Orthorhombic CaIrZn from first principles

This crystal was built from CaRuZn (Imma) by replacing Ru by Ir.

r2SCAN: meta-GGA DFT, gave the structure
HSE06: hybrid DFT, relaxed for itself

Computing times, on virtual CPUs of a shared Intel Xeon server
Method | k-points | One run
r2SCAN | 10×10×10 | 2.2 min on 1 CPU
r2SCAN+SOC | 10×10×10 | 2.1 min on 2 CPUs
HSE06 | 8×8×8 | 52 s on 8 CPUs
One run is the wall time to compute the 6-atom cell from scratch, at fixed geometry with those k-points, plus any analysis of its bands, orbitals and charges, which differs between methods.

The plasma energy is the unscreened one, from the bands' slopes on the Fermi surface, which was sampled on a fine grid of its own, and not on the k-mesh. It is not the plasmon's energy, which is shifted by transitions between bands. Among metals that have been measured, Drude fits to optical data mostly come within 10% of such values for simple and noble metals. They are up to about 40% lower for transition metals and their compounds, and lower still for strongly correlated ones. The mean over directions is a root mean square. Spin-orbit coupling can matter with Ir: in tests on metals with 5d elements, it lowered the plasma energy by 5% typically and 17% at most. The resistivity is only the part that phonons cause in a perfect, ordered crystal, by the Boltzmann equation with harmonic phonons and no thermal expansion. In tests, half of 74 compounds measured 1.1 to 2 times r2SCAN's value, or 1.2 to 2.1 times PBEsol's, in part from their defects. A quarter measured more, carbides often several times as much, and a few about a third less than was computed. Spin-orbit coupling is left out, and can matter with Ir: in tests with Ta, W, Re, Ir and Pt, leaving it out put the resistivity 4 to 36% low. With a mean free path under about 3 nm a real metal's resistivity begins to saturate. That is left out, and may be why PBEsol puts titanium's and vanadium's about 25% high. Vanadium's is 60% high in r2SCAN, which makes its coupling too strong. The mean over directions is the inverse of the mean conductivity, and is near a polycrystal's value. HSE06 tends to make a metal's bands too wide and its moments too large, so a GGA is often nearer to measurement.

The crystal is orthorhombic (Imma). Its primitive cell in fractional coordinates:
a, b, c = 5.289, 5.289, 5.289 Å; α, β, γ = 115.97°, 120.57°, 93.07°
Ca 0.366 0.616 0.75
Ca 0.634 0.384 0.25
Zn 0.5 0 0.5
Zn 0 0 0
Ir 0 0.5 0
Ir 0 0 0.5

Property | Method and value
Formation energy (eV/atom) | r2SCAN gives −0.475, HSE06 gives −0.423
Volume per atom (Å³) | r2SCAN gives 17.83, HSE06 gives 18.10
Resistivity from phonons at 300 K (mean over directions), in μΩ cm | r2SCAN gives 78.0
Drude plasma energy (mean over directions), in eV | r2SCAN gives 3.75

It has no band gap in r2SCAN. It has none in HSE06 either.

At 0 K, r2SCAN finds no imaginary vibration in a supercell of 48 atoms.